Relaxed structures: Zn3CS

One point defect at a time was put into Zn3CS: S vacancy; C interstitial. The perfect cell has 30 atoms. Its lattice was held, and the atoms relaxed.

Zn3CS (R32), relaxed in PBE (VASP):
{"group": "R32", "cell": {"a": 6.005, "c": 15.771}, "sites": [["C", "6c", 0, 0, 0.3942], ["S", "6c", 0, 0, 0.1348], ["Zn", "9d", 0, 0.4926, 0], ["Zn", "9e", 0, 0.7428, 0.5]]}

A neutral S vacancy in Zn3CS (R32), 30-atom cell, relaxed in PBE (VASP):
29
Lattice="-3.0026 5.2007 0 3.0026 5.2007 0 0 0 -15.7714" pbc="T T T"
C 0 3.467 -14.834
S 0 0 -13.746
Zn 0.772 2.124 -13.177
Zn -1.549 3.47 -13.177
Zn 0.777 4.807 -13.177
S 0 6.934 -12.655
C 0 3.467 -11.498
Zn -0.036 1.734 -10.536
Zn 1.519 4.303 -10.536
Zn -1.483 4.365 -10.536
C 0 0 -9.572
S 0 6.934 -8.41
Zn 0.774 1.341 -7.889
Zn -2.228 3.86 -7.889
Zn 1.454 5.2 -7.889
S 0 3.467 -7.351
C 0 0 -6.224
Zn -1.483 6.032 -5.234
Zn 1.523 6.101 -5.234
Zn -0.039 8.67 -5.234
C 0 6.934 -4.251
S 0 3.467 -2.806
Zn 1.082 5.643 -2.608
Zn -1.66 6.643 -2.608
Zn 0.578 8.517 -2.608
C 0 6.934 -1.027
Zn -1.481 2.581 -0.057
Zn 1.508 2.628 -0.057
Zn -0.027 5.193 -0.057

A neutral C interstitial in Zn3CS (R32), 30-atom cell, relaxed in PBE (VASP):
31
Lattice="-3.0026 5.2007 0 3.0026 5.2007 0 0 0 -15.7714" pbc="T T T"
Zn -1.379 2.734 -15.721
Zn -1.316 8.073 -15.641
C 0.081 3.648 -14.797
S 0.004 0.085 -13.651
Zn 0.757 4.92 -13.201
Zn 0.801 2.211 -13.137
Zn -1.555 3.545 -13.142
S 0.005 7 -12.556
C -0.111 3.385 -11.504
Zn -0.258 1.584 -10.673
Zn -1.535 4.378 -10.577
Zn 1.333 4.223 -10.514
C 2.862 5.058 -9.683
S -0.455 6.596 -8.546
Zn 0.179 8.793 -8.213
Zn 0.283 1.095 -8.066
S -0.619 3.133 -7.311
Zn 0.586 5.145 -7.121
C 2.425 4.8 -6.415
C -2.772 5.581 -5.661
Zn -0.042 8.234 -5.64
Zn -0.591 2.164 -5.054
Zn -0.978 5.727 -4.933
C 0.36 6.993 -4.188
Zn 1.406 5.43 -3.425
S 0.275 3.391 -3.216
Zn 0.964 8.259 -2.554
Zn -1.173 6.905 -2.496
S -2.75 5.234 -2.131
C 0.097 7.144 -0.847
Zn 0.114 5.352 -0.07
